Relaxed structures: MoGe2

Biaxial strain was applied to MoGe2 in the (100) plane. Positive strain is tensile. The atoms and the rest of the lattice relaxed, so that the only stress is the imposed one.

MoGe2 (I4/mmm), relaxed in SG4 (VASP):
{"group": "I4/mmm", "cell": {"a": 3.294, "c": 8.182}, "sites": [["Ge", "4e", 0, 0, 0.3375], ["Mo", "2a", 0, 0, 0]]}

MoGe2 (I4/mmm), relaxed in WC (GPAW):
{"group": "I4/mmm", "cell": {"a": 3.303, "c": 8.216}, "sites": [["Ge", "4e", 0, 0, 0.3379], ["Mo", "2a", 0, 0, 0]]}

MoGe2 (I4/mmm), -2.4% biaxial strain in the (100) plane, relaxed in r2SCAN (VASP):
{"group": "Immm", "cell": {"a": 3.24, "b": 3.366, "c": 7.995}, "sites": [["Ge", "4i", 0, 0, 0.3373], ["Mo", "2a", 0, 0, 0]]}

MoGe2 (I4/mmm), -2.4% biaxial strain in the (100) plane, relaxed in PBEsol (Quantum ESPRESSO):
{"group": "Immm", "cell": {"a": 3.216, "b": 3.345, "c": 7.986}, "sites": [["Ge", "4i", 0, 0, 0.3369], ["Mo", "2a", 0, 0, 0]]}

MoGe2 (I4/mmm), -2.4% biaxial strain in the (100) plane, relaxed in SG4 (VASP):
{"group": "Immm", "cell": {"a": 3.215, "b": 3.345, "c": 7.986}, "sites": [["Ge", "4i", 0, 0, 0.3367], ["Mo", "2a", 0, 0, 0]]}

MoGe2 (I4/mmm), -2.4% biaxial strain in the (100) plane, relaxed in WC (GPAW):
{"group": "Immm", "cell": {"a": 3.224, "b": 3.355, "c": 8.019}, "sites": [["Ge", "4i", 0, 0, 0.337], ["Mo", "2a", 0, 0, 0]]}

MoGe2 (I4/mmm), -1.2% biaxial strain in the (100) plane, relaxed in r2SCAN (VASP):
{"group": "Immm", "cell": {"a": 3.28, "b": 3.342, "c": 8.093}, "sites": [["Ge", "4i", 0, 0, 0.3378], ["Mo", "2a", 0, 0, 0]]}

MoGe2 (I4/mmm), -1.2% biaxial strain in the (100) plane, relaxed in PBEsol (Quantum ESPRESSO):
{"group": "Immm", "cell": {"a": 3.255, "b": 3.319, "c": 8.085}, "sites": [["Ge", "4i", 0, 0, 0.3373], ["Mo", "2a", 0, 0, 0]]}

MoGe2 (I4/mmm), -1.2% biaxial strain in the (100) plane, relaxed in SG4 (VASP):
{"group": "Immm", "cell": {"a": 3.255, "b": 3.319, "c": 8.084}, "sites": [["Ge", "4i", 0, 0, 0.337], ["Mo", "2a", 0, 0, 0]]}

MoGe2 (I4/mmm), -1.2% biaxial strain in the (100) plane, relaxed in WC (GPAW):
{"group": "Immm", "cell": {"a": 3.264, "b": 3.329, "c": 8.117}, "sites": [["Ge", "4i", 0, 0, 0.3374], ["Mo", "2a", 0, 0, 0]]}

MoGe2 (I4/mmm), +1.2% biaxial strain in the (100) plane, relaxed in r2SCAN (VASP):
{"group": "Immm", "cell": {"a": 3.298, "b": 3.36, "c": 8.29}, "sites": [["Ge", "4i", 0, 0, 0.3389], ["Mo", "2a", 0, 0, 0]]}

MoGe2 (I4/mmm), +1.2% biaxial strain in the (100) plane, relaxed in PBEsol (Quantum ESPRESSO):
{"group": "Immm", "cell": {"a": 3.271, "b": 3.334, "c": 8.281}, "sites": [["Ge", "4i", 0, 0, 0.3384], ["Mo", "2a", 0, 0, 0]]}

MoGe2 (I4/mmm), +1.2% biaxial strain in the (100) plane, relaxed in SG4 (VASP):
{"group": "Immm", "cell": {"a": 3.27, "b": 3.334, "c": 8.28}, "sites": [["Ge", "4i", 0, 0, 0.338], ["Mo", "2a", 0, 0, 0]]}

MoGe2 (I4/mmm), +1.2% biaxial strain in the (100) plane, relaxed in WC (GPAW):
{"group": "Immm", "cell": {"a": 3.278, "b": 3.343, "c": 8.315}, "sites": [["Ge", "4i", 0, 0, 0.3385], ["Mo", "2a", 0, 0, 0]]}

MoGe2 (I4/mmm), +2.4% biaxial strain in the (100) plane, relaxed in r2SCAN (VASP):
{"group": "Immm", "cell": {"a": 3.276, "b": 3.4, "c": 8.388}, "sites": [["Ge", "4i", 0, 0, 0.3396], ["Mo", "2a", 0, 0, 0]]}

MoGe2 (I4/mmm), +2.4% biaxial strain in the (100) plane, relaxed in PBEsol (Quantum ESPRESSO):
{"group": "Immm", "cell": {"a": 3.247, "b": 3.374, "c": 8.379}, "sites": [["Ge", "4i", 0, 0, 0.3391], ["Mo", "2a", 0, 0, 0]]}

MoGe2 (I4/mmm), +2.4% biaxial strain in the (100) plane, relaxed in SG4 (VASP):
{"group": "Immm", "cell": {"a": 3.246, "b": 3.373, "c": 8.378}, "sites": [["Ge", "4i", 0, 0, 0.3387], ["Mo", "2a", 0, 0, 0]]}

MoGe2 (I4/mmm), +2.4% biaxial strain in the (100) plane, relaxed in WC (GPAW):
{"group": "Immm", "cell": {"a": 3.255, "b": 3.382, "c": 8.413}, "sites": [["Ge", "4i", 0, 0, 0.3392], ["Mo", "2a", 0, 0, 0]]}

MoGe2 (I4/mmm), +2.4% biaxial strain in the (100) plane, other dimensions held, relaxed in r2SCAN (VASP):
{"group": "Immm", "cell": {"a": 3.32, "b": 3.4, "c": 8.388}, "sites": [["Ge", "4i", 0, 0, 0.3397], ["Mo", "2a", 0, 0, 0]]}

MoGe2 (I4/mmm), +2.4% biaxial strain in the (100) plane, other dimensions held, relaxed in PBEsol (Quantum ESPRESSO):
{"group": "Immm", "cell": {"a": 3.295, "b": 3.374, "c": 8.379}, "sites": [["Ge", "4i", 0, 0, 0.3392], ["Mo", "2a", 0, 0, 0]]}

MoGe2 (I4/mmm), +2.4% biaxial strain in the (100) plane, other dimensions held, relaxed in SG4 (VASP):
{"group": "Immm", "cell": {"a": 3.294, "b": 3.373, "c": 8.378}, "sites": [["Ge", "4i", 0, 0, 0.3388], ["Mo", "2a", 0, 0, 0]]}

MoGe2 (I4/mmm), +2.4% biaxial strain in the (100) plane, other dimensions held, relaxed in WC (GPAW):
{"group": "Immm", "cell": {"a": 3.303, "b": 3.382, "c": 8.413}, "sites": [["Ge", "4i", 0, 0, 0.3393], ["Mo", "2a", 0, 0, 0]]}
